Computed properties of Cs3H2F (P-3m1)

The starting structure is a calculated one from the Open Quantum Materials Database.

We optimised the atoms and lattice with plane-wave r2SCAN in our DFT code, keeping the symmetry. We then ran the hybrid HSE06 (our DFT code) on the result. For comparison we relaxed it with PBEsol (Quantum ESPRESSO) and r2SCAN+D3(BJ)+SOC (our DFT code).

Computing times, on virtual CPUs of a shared AMD EPYC server
Method | k-points | One run
r2SCAN (our DFT code) | 7×7×2 | 18 s on 1 CPU
PBEsol (Quantum ESPRESSO) | 7×7×2 | not given
TASK (VASP) | 7×7×2 | not given
r2SCAN+D3(BJ)+SOC (our DFT code) | 7×7×2 | 25 s on 1 CPU
HSE06 (our DFT code) | 4×4×1 | 15 s on 1 CPU
PBE0 (our DFT code) | 4×4×1 | 18 s on 1 CPU
RPA@r2SCAN (VASP) | n/a | not given
HSE06+BSE (VASP) | 10×10×4 | not given
One run is the wall time to compute the 6-atom cell from scratch, at fixed geometry with those k-points, plus any analysis of its bands, orbitals and charges, which differs between methods. The time of a method with +BSE in its name includes its semilocal bands and screening, but not the run whose gap it borrows. The RPA's time for a cell covers about twenty starts of its program, on the primitive cell and several k-meshes, which count as one run.

The crystal is trigonal (P-3m1). Its primitive cell in extended XYZ format, in Å:
6
Lattice="4.3986 0 0 -2.1993 3.8093 0 0 0 10.8543" pbc="T T T"
H 0 2.54 8.975
H 2.199 1.27 1.879
F 0 0 5.427
Cs 0 0 0
Cs 0 2.54 3.759
Cs 2.199 1.27 7.095

Band gap (eV): r2SCAN gives 3.21, HSE06 gives 3.80, PBEsol gives 2.64, r2SCAN+D3(BJ)+SOC gives 3.22
Formation energy (eV/atom): r2SCAN gives −1.126, PBEsol gives −1.031, r2SCAN+D3(BJ)+SOC gives −1.163
Volume per atom (Å³): r2SCAN gives 30.31, PBEsol gives 28.82, r2SCAN+D3(BJ)+SOC gives 29.63
Mean static permittivity: r2SCAN gives 8.6, PBEsol gives 9.8
Bulk modulus (GPa): PBEsol gives 14
Harmonic-mean electron mass (m_e): PBEsol gives 0.534
Harmonic-mean hole mass (m_e): r2SCAN gives 1.69, PBEsol gives 1.41, r2SCAN+D3(BJ)+SOC gives 1.63
Mean electronic permittivity: r2SCAN gives 2.66, PBEsol gives 2.95

In r2SCAN the gap is indirect; the valence edge is mainly H s; the conduction edge is mainly Cs s and Cs d. TASK in the program VASP disagrees on the band gap, giving 5.15 eV. Excitons were added by the Bethe-Salpeter equation (HSE06+BSE, in VASP), on PBEsol bands moved rigidly to the gap of HSE06. In tests, such excitons' binding energies lay up to 35% above those of published calculations. The ions are held still. In a polar crystal their screening weakens the real binding, at times severalfold if it is well under 1 eV. The equation's k-mesh and limited bands can put its refractive index 5% off, or 10% near the absorption edge. HSE06's gap is often 1 to 3 eV too narrow in a wide-gap crystal, and about 1 eV in a thin film, which puts the excitons too low by as much, and an index up to 15% too high. In HSE06+BSE, the lowest direct exciton's binding energy is 0.86 eV, the lowest bright exciton's energy is 3.08 eV and the mean refractive index at 589 nm is 1.91. The binding energy counts from the smallest direct gap, and that exciton is bright. The cohesive energies that follow leave out zero-point motion and spin-orbit coupling. Auxiliary-field quantum Monte Carlo (AFQMC, in our DFT code with VASP) gives a cohesive energy of 2.41 ± 0.08 eV/atom at the r2SCAN geometry, while PBEsol gives 2.40, r2SCAN gives 2.38, Hartree-Fock gives 1.59 and the RPA on Hartree-Fock's orbitals gives 2.28.

At 0 K, r2SCAN finds no imaginary vibration at the zone centre. The RPA's numerical error is about 5 meV per atom in a crystal with a clear gap and 15 in one without, or at times three times that, so it doesn't resolve smaller differences. In RPA@r2SCAN (VASP), at the r2SCAN geometry, this crystal's formation energy from the elements is −1.134 eV/atom.